Relaxed structures: In2Ga2SSe3

In In2Ga2SSe3, one In atom in 8 (next to 1 Ga and 3 Se) was replaced by Co, Zn or Pd. All runs used one cell of 32 atoms, in which the atoms and the lattice relaxed.

In2Ga2SSe3 (P3m1), relaxed in PBE+D3(BJ) (VASP):
{"group": "P3m1", "cell": {"a": 3.86, "c": 16.151}, "sites": [["Ga", "1b", "1/3", "2/3", 0.4145], ["Ga", "1c", "2/3", "1/3", 0.0828], ["In", "1b", "1/3", "2/3", 0.5767], ["In", "1c", "2/3", "1/3", 0.9203], ["S", "1a", 0, 0, 0.8464], ["Se", "1a", 0, 0, 0.1538], ["Se", "1c", "2/3", "1/3", 0.3435], ["Se", "1c", "2/3", "1/3", 0.662]]}

Co substituting for In (next to 1 Ga and 3 Se) in In2Ga2SSe3 (P3m1), 1 in 8, spin-polarized, relaxed in PBE+D3(BJ) (VASP):
{"group": "P3m1", "cell": {"a": 7.713, "c": 15.786}, "sites": [["Co", "1a", 0, 0, 0.408], ["Ga", "1a", 0, 0, 0.5615], ["Ga", "1c", "2/3", "1/3", 0.9171], ["Ga", "3d", 0.1676, 0.3351, 0.9169], ["Ga", "3d", 0.5008, 0.0016, 0.5873], ["In", "1c", "2/3", "1/3", 0.0832], ["In", "3d", 0.1679, 0.3358, 0.0834], ["In", "3d", 0.5026, 0.0051, 0.4228], ["S", "1b", "1/3", "2/3", 0.1614], ["S", "3d", 0.3325, 0.1662, 0.1581], ["Se", "1b", "1/3", "2/3", 0.8426], ["Se", "1c", "2/3", "1/3", 0.333], ["Se", "1c", "2/3", "1/3", 0.6613], ["Se", "3d", 0.1569, 0.3139, 0.3458], ["Se", "3d", 0.1605, 0.3209, 0.6511], ["Se", "3d", 0.3328, 0.1664, 0.8452]]}

Zn substituting for In (next to 1 Ga and 3 Se) in In2Ga2SSe3 (P3m1), 1 in 8, spin-polarized, relaxed in PBE+D3(BJ) (VASP):
{"group": "P3m1", "cell": {"a": 7.738, "c": 15.747}, "sites": [["Ga", "1a", 0, 0, 0.5708], ["Ga", "1c", "2/3", "1/3", 0.9161], ["Ga", "3d", 0.002, 0.501, 0.5873], ["Ga", "3d", 0.1671, 0.3342, 0.9162], ["In", "1c", "2/3", "1/3", 0.0828], ["In", "3d", 0.0016, 0.5008, 0.4211], ["In", "3d", 0.1673, 0.3346, 0.0831], ["S", "1b", "1/3", "2/3", 0.159], ["S", "3d", 0.333, 0.1665, 0.1575], ["Se", "1b", "1/3", "2/3", 0.8433], ["Se", "1c", "2/3", "1/3", 0.3364], ["Se", "1c", "2/3", "1/3", 0.6581], ["Se", "3d", 0.161, 0.3219, 0.3412], ["Se", "3d", 0.1636, 0.3273, 0.6555], ["Se", "3d", 0.3331, 0.1665, 0.8444], ["Zn", "1a", 0, 0, 0.4145]]}

Pd substituting for In (next to 1 Ga and 3 Se) in In2Ga2SSe3 (P3m1), 1 in 8, relaxed in PBE+D3(BJ) (VASP):
32
Lattice="7.6981 0.0058 -0.0603 -3.844 6.6697 0.0603 -0.1247 0.072 15.8907" pbc="T T T"
In 5.794 1.101 1.249
In 1.973 1.081 1.281
In 0.022 4.431 1.309
In 3.878 4.431 1.287
S -1.886 3.308 2.529
S 1.954 3.305 2.473
S 0.061 6.635 2.537
S -3.807 6.654 2.534
Se 2.005 1.062 5.167
Se 3.761 4.499 5.28
Se 5.913 1.244 5.602
Se -0.043 4.256 5.662
Pd 0.305 2.043 6.718
In 3.747 2.288 6.675
In -2.03 5.61 6.735
In 1.896 5.576 6.773
Ga -0.279 2.381 9.065
Ga 3.637 2.34 9.275
Ga -2.13 5.679 9.335
Ga 1.778 5.643 9.354
Se 5.611 1.239 10.338
Se 1.658 1.262 10.327
Se -0.189 4.52 10.398
Se 3.704 4.531 10.488
Se 3.728 0.067 13.358
Se 7.574 0.075 13.359
Se 1.8 3.403 13.42
Se 5.65 3.408 13.381
Ga 1.82 1.169 14.544
Ga 5.651 1.181 14.513
Ga -0.119 4.514 14.574
Ga 3.736 4.513 14.552
